Relaxed structures from a DFT study of Ca on Si's site in GeSi (F-43m)

They can include metastable forms and reference structures, such as a clean host or a free molecule. Learned potentials proposed many of the starting structures, and made any amorphous part.

A periodic cell (CaGe27Si26, charge -2), relaxed in HSE06:
54
Lattice="-8.3202 0 8.3202 0 8.3202 8.3202 -8.3202 8.3202 0" pbc="T T T"
Ge -0.851 3.615 3.631
Si -4.122 4.137 4.143
Si -6.855 6.91 4.099
Si -9.725 9.614 4.164
Ge -5.546 5.5 5.502
Ge -8.279 8.238 5.515
Ge -11.126 10.997 5.57
Si -6.831 4.089 6.924
Si -9.68 6.881 6.917
Si -4.128 6.879 6.896
Si -6.926 9.672 6.904
Si -9.688 12.452 6.879
Si -12.516 9.672 6.967
Ge -8.252 5.485 8.271
Ge -11.086 8.268 8.297
Ge -5.517 8.277 8.285
Ge -2.725 11.018 8.294
Ge -8.312 11.062 8.293
Ge -11.047 13.814 8.304
Ge -13.902 10.957 8.378
Ge -16.493 8.351 8.455
Si -9.743 4.209 9.649
Si -12.452 12.415 9.61
Si -9.656 15.215 9.629
Si -6.907 6.904 9.687
Si -12.545 6.982 9.696
Si -9.699 9.672 9.681
Si -4.137 9.668 9.699
Si -6.92 12.452 9.691
Ca -15.858 10.415 10.256
Ge -14.012 8.382 10.928
Ge -11.151 5.606 11.037
Ge -13.803 13.808 11.023
Ge -11.068 16.549 11.046
Ge -8.303 8.29 11.078
Ge -11.108 11.034 11.075
Ge -5.525 11.061 11.084
Ge -8.313 13.828 11.09
Si -12.511 9.579 12.403
Si -9.699 6.922 12.47
Si -6.905 9.669 12.473
Si -9.68 12.399 12.466
Si -15.19 12.521 12.496
Si -12.46 15.2 12.457
Ge -11.082 8.318 13.849
Ge -13.838 11.023 13.818
Ge -11.068 13.8 13.846
Ge -8.291 11.027 13.894
Ge -16.581 13.914 13.906
Ge -13.843 16.586 13.864
Si -12.462 12.422 15.238
Si -9.633 9.573 15.285
Si -15.245 15.293 15.306
Ge -13.844 13.827 16.617

A periodic cell (CaGe27Si26, charge +2), relaxed in DD-RSH-CAM:
54
Lattice="-8.3202 0 8.3202 0 8.3202 8.3202 -8.3202 8.3202 0" pbc="T T T"
Ge -0.525 3.077 3.3
Si -4.188 4.18 4.132
Si -6.944 6.976 4.075
Si -9.804 9.519 4.276
Ge -5.531 5.628 5.482
Ge -5.521 11.001 5.547
Ge -2.763 2.859 5.553
Ge -0.005 5.623 5.626
Ge -8.275 8.239 5.612
Si -6.921 4.171 6.838
Si -12.358 9.522 6.836
Si -9.696 6.836 6.945
Si -4.133 6.947 6.921
Si -6.927 9.684 6.958
Si -9.657 12.491 6.982
Ge -5.025 3.075 7.794
Ge -2.696 5.622 8.312
Ge -5.531 8.286 8.322
Ge -2.758 11.009 8.316
Ge -8.295 11.065 8.345
Ge -5.516 13.809 8.317
Ge -8.273 5.487 8.367
Ge -11.028 8.24 8.368
Ge -16.44 8.366 8.518
Si -9.801 4.171 9.718
Si -6.924 6.928 9.716
Si -12.566 6.978 9.694
Si -9.681 9.685 9.715
Si -4.168 9.687 9.718
Ca -15.226 10.918 9.738
Si -12.371 12.471 9.707
Si -6.923 12.475 9.716
Si -9.612 15.283 9.754
Ge -14.081 8.393 10.882
Ge -11.157 5.63 11.111
Ge -8.316 8.286 11.11
Ge -11.094 11 11.12
Ge -5.55 11.07 11.089
Ge -13.902 13.792 11.058
Ge -8.321 13.808 11.125
Ge -11.147 16.56 11.07
Si -12.567 9.592 12.394
Si -9.716 6.948 12.508
Si -6.92 9.686 12.472
Si -9.699 12.412 12.487
Si -12.479 15.145 12.48
Si -15.256 12.473 12.592
Ge -13.885 16.562 13.814
Ge -11.083 8.362 13.877
Ge -8.322 11.01 13.88
Ge -11.085 13.773 13.875
Si -9.608 9.608 15.349
Si -12.473 12.412 15.261
Si -15.206 15.285 15.347

A periodic cell (CaGe27Si26, charge +1, net moment 1 μB), relaxed in DD-RSH-CAM:
54
Lattice="-8.3202 0 8.3202 0 8.3202 8.3202 -8.3202 8.3202 0" pbc="T T T"
Ge -0.517 3.036 3.287
Si -4.188 4.175 4.129
Si -6.921 6.991 4.057
Si -9.808 9.498 4.264
Ge -2.772 2.832 5.548
Ge -5.552 5.622 5.472
Ge -5.523 10.997 5.538
Ge -8.279 8.223 5.599
Si -6.915 4.155 6.824
Si -12.371 9.497 6.835
Si -9.694 6.82 6.943
Si -4.139 6.93 6.911
Si -6.934 9.677 6.95
Si -9.671 12.493 6.966
Ge -5.03 3.04 7.795
Ge -5.538 8.273 8.314
Ge -2.761 11.002 8.301
Ge -8.304 11.068 8.333
Ge -5.53 13.835 8.312
Ge -11.018 13.941 8.322
Ge -8.279 5.454 8.357
Ge -11.035 8.221 8.363
Ge -16.432 8.446 8.524
Si -9.81 4.154 9.72
Si -6.931 6.906 9.706
Si -12.58 6.989 9.717
Si -9.686 9.678 9.706
Si -4.173 9.678 9.709
Ca -15.248 10.883 9.707
Si -12.371 12.466 9.689
Si -6.93 12.48 9.707
Si -9.605 15.305 9.707
Ge -14.084 8.457 10.874
Ge -11.163 5.621 11.088
Ge -8.321 8.273 11.101
Ge -11.099 10.998 11.115
Ge -5.555 11.068 11.081
Ge -13.907 13.765 11.051
Ge -8.324 13.835 11.107
Ge -11.148 16.542 11.057
Si -12.557 9.574 12.4
Si -9.723 6.929 12.5
Si -6.926 9.678 12.465
Si -9.694 12.416 12.47
Si -12.491 15.132 12.466
Si -15.271 12.464 12.587
Ge -13.897 16.543 13.812
Ge -11.091 8.349 13.865
Ge -8.335 11.002 13.875
Ge -11.091 13.765 13.866
Ge -16.632 13.94 13.939
Si -9.629 9.581 15.327
Si -12.488 12.415 15.263
Si -15.251 15.305 15.352

A periodic cell (CaGe27Si26), relaxed in DD-RSH-CAM:
54
Lattice="-8.3202 0 8.3202 0 8.3202 8.3202 -8.3202 8.3202 0" pbc="T T T"
Ge -0.495 3.005 3.271
Si -4.182 4.169 4.135
Si -6.906 7 4.057
Si -9.801 9.496 4.256
Ge -2.772 2.808 5.55
Ge -5.559 5.619 5.468
Ge -5.529 11.005 5.537
Ge -8.283 8.218 5.597
Si -6.9 4.154 6.822
Si -12.381 9.494 6.844
Si -4.141 6.924 6.911
Si -6.937 9.676 6.949
Si -9.686 6.811 6.951
Si -9.679 12.492 6.958
Ge -5.041 3.013 7.815
Ge -5.541 8.271 8.315
Ge -2.761 11.006 8.303
Ge -8.308 11.072 8.329
Ge -11.012 13.946 8.331
Ge -5.538 13.851 8.313
Ge -8.277 5.435 8.358
Ge -11.036 8.215 8.36
Ge -16.427 8.496 8.531
Si -9.811 4.153 9.733
Si -6.931 6.896 9.706
Si -12.579 6.997 9.732
Si -9.686 9.677 9.703
Si -4.173 9.676 9.711
Ca -15.246 10.855 9.704
Si -12.366 12.476 9.675
Si -6.931 12.483 9.707
Si -9.602 15.323 9.683
Ge -14.077 8.489 10.879
Ge -11.166 5.618 11.079
Ge -8.32 8.27 11.098
Ge -11.099 11.006 11.11
Ge -5.553 11.07 11.083
Ge -13.908 13.75 11.052
Ge -8.324 13.853 11.1
Ge -11.145 16.537 11.059
Si -12.547 9.575 12.409
Si -9.724 6.923 12.498
Si -6.924 9.675 12.465
Si -9.69 12.422 12.468
Si -12.498 15.126 12.459
Si -15.287 12.472 12.592
Ge -13.895 16.538 13.815
Ge -11.095 8.346 13.863
Ge -8.333 11.004 13.877
Ge -11.091 13.77 13.866
Ge -16.625 13.944 13.945
Si -9.639 9.573 15.319
Si -12.49 12.422 15.265
Si -15.275 15.322 15.355

A periodic cell (CaGe27Si26, charge -1, net moment 1 μB), relaxed in DD-RSH-CAM:
54
Lattice="-8.3202 0 8.3202 0 8.3202 8.3202 -8.3202 8.3202 0" pbc="T T T"
Ge -0.769 3.444 3.546
Si -4.158 4.146 4.143
Si -6.875 6.928 4.09
Si -9.678 9.532 4.12
Ge -5.563 5.527 5.511
Ge -2.778 8.319 5.541
Ge -5.53 11.008 5.527
Ge -11.032 11.052 5.477
Ge -8.274 8.212 5.553
Si -12.392 9.604 6.842
Si -6.876 4.09 6.902
Si -9.69 6.845 6.934
Si -4.144 6.886 6.912
Si -6.943 9.669 6.932
Si -9.69 12.466 6.917
Ge -13.682 11.023 8.144
Ge -8.269 5.459 8.316
Ge -11.071 8.249 8.316
Ge -5.535 8.27 8.302
Ge -2.755 11.007 8.303
Ge -8.321 11.063 8.316
Ge -11.058 13.844 8.324
Ge -5.544 13.844 8.314
Ge -16.476 8.435 8.532
Si -9.644 15.238 9.648
Si -9.819 4.216 9.684
Si -6.929 6.901 9.701
Si -12.59 7.022 9.708
Si -9.704 9.67 9.696
Si -4.162 9.665 9.712
Si -12.443 12.414 9.653
Si -6.935 12.461 9.704
Ca -15.616 10.707 10.042
Ge -14.085 8.447 10.914
Ge -13.862 13.78 11.037
Ge -11.106 16.525 11.041
Ge -11.203 5.637 11.059
Ge -8.322 8.278 11.094
Ge -11.117 11.01 11.102
Ge -5.548 11.06 11.09
Ge -8.329 13.829 11.104
Si -12.544 9.566 12.412
Si -9.721 6.912 12.489
Si -6.925 9.668 12.477
Si -9.695 12.396 12.475
Si -12.484 15.16 12.46
Si -15.231 12.534 12.584
Ge -13.862 16.569 13.844
Ge -8.325 11.007 13.897
Ge -11.086 13.78 13.859
Ge -16.605 13.956 13.965
Si -9.647 9.561 15.313
Si -12.488 12.427 15.26
Si -15.258 15.341 15.357

A periodic cell (CaGe27Si26, charge -2), relaxed in DD-RSH-CAM:
54
Lattice="-8.3202 0 8.3202 0 8.3202 8.3202 -8.3202 8.3202 0" pbc="T T T"
Ge -0.862 3.627 3.641
Si -4.124 4.138 4.145
Si -6.85 6.917 4.092
Si -9.72 9.616 4.158
Ge -5.552 5.499 5.502
Ge -8.276 8.237 5.512
Ge -11.126 10.996 5.569
Si -6.826 4.082 6.929
Si -9.677 6.88 6.917
Si -4.126 6.876 6.895
Si -6.926 9.673 6.905
Si -9.689 12.453 6.879
Si -12.517 9.668 6.967
Ge -8.247 5.482 8.271
Ge -11.083 8.266 8.297
Ge -5.515 8.275 8.283
Ge -2.72 11.014 8.294
Ge -8.313 11.063 8.294
Ge -11.046 13.813 8.309
Ge -13.909 10.938 8.387
Ge -16.475 8.36 8.465
Si -9.74 4.209 9.65
Si -12.456 12.409 9.607
Si -9.65 15.22 9.626
Si -6.908 6.906 9.687
Si -12.547 6.984 9.694
Si -9.699 9.674 9.681
Si -4.138 9.669 9.698
Si -6.922 12.453 9.692
Ca -15.873 10.432 10.268
Ge -14.023 8.393 10.909
Ge -11.152 5.607 11.04
Ge -13.802 13.805 11.019
Ge -11.066 16.548 11.043
Ge -8.303 8.291 11.079
Ge -11.112 11.032 11.077
Ge -5.525 11.062 11.085
Ge -8.313 13.831 11.092
Si -12.517 9.573 12.395
Si -9.7 6.926 12.473
Si -6.906 9.671 12.474
Si -9.679 12.398 12.467
Si -15.191 12.52 12.492
Si -12.459 15.198 12.455
Ge -13.838 11.019 13.813
Ge -11.068 13.799 13.846
Ge -11.084 8.324 13.85
Ge -8.292 11.026 13.898
Ge -16.582 13.915 13.906
Ge -13.843 16.584 13.861
Si -12.461 12.417 15.238
Si -9.626 9.567 15.29
Si -15.243 15.294 15.307
Ge -13.843 13.824 16.616

A periodic cell (CaGe27Si26, charge -1, net moment 1 μB), relaxed in DD-RSH-CAM:
54
Lattice="-8.3202 0 8.3202 0 8.3202 8.3202 -8.3202 8.3202 0" pbc="T T T"
Ge -2.809 5.524 2.77
Ge -8.505 11.023 2.95
Si -6.93 7.021 4.057
Si -4.177 4.145 4.177
Si -9.795 9.604 4.252
Ge -5.582 5.636 5.449
Ge -5.542 11.007 5.516
Ge -8.325 8.248 5.57
Ge -2.769 8.319 5.553
Ge -11.155 11.052 5.616
Ge -8.304 13.847 5.582
Si -6.956 4.214 6.83
Si -4.146 6.912 6.925
Si -6.942 9.668 6.937
Si -9.704 6.84 6.954
Si -12.509 9.532 6.974
Si -9.709 12.466 6.951
Ge -4.778 3.444 7.548
Ge -5.545 8.278 8.32
Ge -2.75 11.01 8.312
Ge -8.319 11.06 8.324
Ge -5.538 13.829 8.31
Ge -8.326 5.46 8.377
Ge -11.081 8.205 8.373
Ge -10.984 13.958 8.355
Ge -16.423 8.447 8.5
Ca -14.891 10.707 9.372
Si -6.938 6.901 9.713
Si -9.705 9.666 9.702
Si -4.163 9.67 9.718
Si -12.368 12.536 9.73
Si -6.932 12.461 9.71
Si -9.597 15.342 9.706
Si -9.744 4.094 9.761
Si -12.543 6.918 9.766
Ge -14.031 8.435 10.882
Ge -8.332 8.27 11.112
Ge -11.113 11.007 11.111
Ge -5.546 11.063 11.098
Ge -13.918 13.78 11.098
Ge -8.323 13.844 11.1
Ge -11.116 16.569 11.098
Si -12.54 9.561 12.421
Si -9.723 6.886 12.502
Si -6.924 9.669 12.482
Si -15.311 12.41 12.511
Si -9.699 12.427 12.474
Si -12.498 15.165 12.48
Ge -8.337 11.008 13.887
Ge -11.101 13.78 13.874
Ge -13.913 16.533 13.861
Si -9.644 9.566 15.322
Si -12.492 12.396 15.259
Si -15.312 15.248 15.324
